Relaxed structures: MgGeO3

Sheets with different numbers of (001) layers were taken from layered MgGeO3, stacked as in the bulk. Indices refer to the conventional cell of the ordered crystal (P21/m). Each sheet stands free in vacuum, and its atoms and in-plane lattice relaxed.

A sheet of MgGeO3 (P21/m), 1 layer, relaxed in HSE06+D3 (VASP):
10
Lattice="2.978 0 0 0 5.4765 0 0 0 19.3457" pbc="T T F"
O 2.233 3.841 6.521
Ge 0.744 3.604 7.446
O 0.744 2.042 8.17
Mg 2.233 0.853 8.667
O 0.744 4.882 8.656
O 2.233 0.594 10.69
Mg 0.744 4.623 10.679
O 2.233 3.434 11.176
Ge 2.233 1.873 11.9
O 0.744 1.635 12.824

A sheet of MgGeO3 (P21/m), 1 layer, relaxed in rev-vdW-DF2 (VASP):
10
Lattice="3.0046 0 0 0 5.5252 0 0 0 19.3457" pbc="T T F"
O 2.253 3.891 6.485
Ge 0.751 3.638 7.434
O 0.751 2.055 8.163
Mg 2.253 0.858 8.651
O 0.751 4.933 8.659
O 2.253 0.592 10.686
Mg 0.751 4.667 10.694
O 2.253 3.471 11.183
Ge 2.253 1.887 11.911
O 0.751 1.635 12.861

A sheet of MgGeO3 (P21/m), 1 layer, relaxed in r2SCAN+D3(BJ) (VASP):
10
Lattice="2.9787 0 0 0 5.4817 0 0 0 19.3457" pbc="T T F"
O 2.234 3.853 6.512
Ge 0.745 3.607 7.45
O 0.745 2.036 8.173
Mg 2.234 0.848 8.663
O 0.745 4.89 8.665
O 2.234 0.592 10.681
Mg 0.745 4.634 10.683
O 2.234 3.445 11.173
Ge 2.234 1.875 11.896
O 0.745 1.629 12.834

A sheet of MgGeO3 (P21/m), 2 layers, relaxed in HSE06+D3 (VASP):
20
Lattice="2.976 0 0 0 5.4996 0 0 0 26.6493" pbc="T T F"
O 2.232 3.884 6.448
Ge 0.744 3.66 7.376
O 0.744 2.1 8.109
Mg 2.232 0.905 8.593
O 0.744 4.959 8.567
O 2.232 0.612 10.633
Mg 0.744 4.664 10.582
O 2.232 3.447 10.979
Ge 2.232 1.933 11.787
O 0.744 1.783 12.743
O 2.232 4.822 13.907
Ge 0.744 4.672 14.863
O 0.744 3.158 15.67
O 0.744 0.493 16.017
Mg 2.232 1.94 16.067
Mg 0.744 0.2 18.057
O 2.232 1.646 18.083
O 2.232 4.504 18.54
Ge 2.232 2.945 19.273
O 0.744 2.721 20.201

A sheet of MgGeO3 (P21/m), 2 layers, relaxed in rev-vdW-DF2 (VASP):
20
Lattice="3.0043 0 0 0 5.5559 0 0 0 26.6493" pbc="T T F"
O 2.253 3.899 6.481
Ge 0.751 3.661 7.433
O 0.751 2.08 8.168
Mg 2.253 0.876 8.64
O 0.751 4.983 8.633
O 2.253 0.569 10.696
Mg 0.751 4.672 10.656
O 2.253 3.437 11.013
Ge 2.253 1.916 11.851
O 0.751 1.779 12.843
O 2.253 4.893 13.806
Ge 0.751 4.757 14.798
O 0.751 3.235 15.636
O 0.751 0.547 15.954
Mg 2.253 2 15.994
Mg 0.751 0.24 18.01
O 2.253 1.689 18.017
O 2.253 4.592 18.481
Ge 2.253 3.011 19.216
O 0.751 2.773 20.169

A sheet of MgGeO3 (P21/m), 2 layers, relaxed in r2SCAN+D3(BJ) (VASP):
20
Lattice="2.9773 0 0 0 5.5103 0 0 0 26.6493" pbc="T T F"
O 2.233 3.875 6.55
Ge 0.744 3.646 7.491
O 0.744 2.078 8.225
Mg 2.233 0.882 8.697
O 0.744 4.955 8.68
O 2.233 0.575 10.736
Mg 0.744 4.645 10.686
O 2.233 3.416 11.037
Ge 2.233 1.912 11.877
O 0.744 1.781 12.856
O 2.233 4.836 13.793
Ge 0.744 4.706 14.773
O 0.744 3.202 15.612
O 0.744 0.532 15.914
Mg 2.233 1.972 15.963
Mg 0.744 0.225 17.952
O 2.233 1.663 17.969
O 2.233 4.539 18.425
Ge 2.233 2.972 19.158
O 0.744 2.742 20.099
